Monoclinic WHfSi2O8 from first principles

WHfSi2O8 was built from SnGeSi2O8 (Pm; itself made from GeO2 by substitution) by replacing Sn by W, then replacing Ge by Hf.

Method
VASP relaxed the cell in PBE, with PBE PAW potentials (O, Si, Hf_pv, W_sv), a 520 eV cutoff, Gaussian smearing of 0.1 eV. A copy was also relaxed with the machine-learned potential CHGNet 0.3.0.

Computing times, on virtual CPUs of a shared server
Method | k-points | Work | Runs | Total CPU time
r2SCAN (VASP) | 8×12×4 | 5 cells of 12 atoms, fixed geometry | 16 | 1.8 h
This crystal was computed as one of a series. A total includes any relaxation, mostly from another method's geometry, and further runs for band edges, spin states, other properties or references, whose cells and meshes can differ.

Properties
Property | PBE | CHGNet 0.3.0
Formation energy (eV/atom) | −2.490 | n/a
Volume per atom (Å³) | 9.99 | 10.18
Bulk modulus (GPa) | n/a | 217

It has no band gap in PBE, and the states at the Fermi level are mainly W d, Hf d and O p.

Stability
At 0 K, CHGNet 0.3.0 finds it unstable, with imaginary vibration in a supercell of 48 atoms (down to 43i cm⁻¹).

Structure
The crystal is monoclinic (Pm). Its primitive cell in extended XYZ format, in Å:
12
Lattice="4.5701 0 0.0319 0 2.8257 0 0.0652 0 9.2791" pbc="T T T"
O 3.742 1.413 5.355
O 1.129 1.413 8.338
O 1.203 0 5.806
O 3.359 0 7.868
O 3.569 1.413 1.226
O 0.849 1.413 3.681
O 1.515 0 1.682
O 3.148 0 3.359
Si 2.309 1.413 2.487
Si 4.58 0 4.508
Hf 0.029 0 0.147
W 2.349 1.413 6.768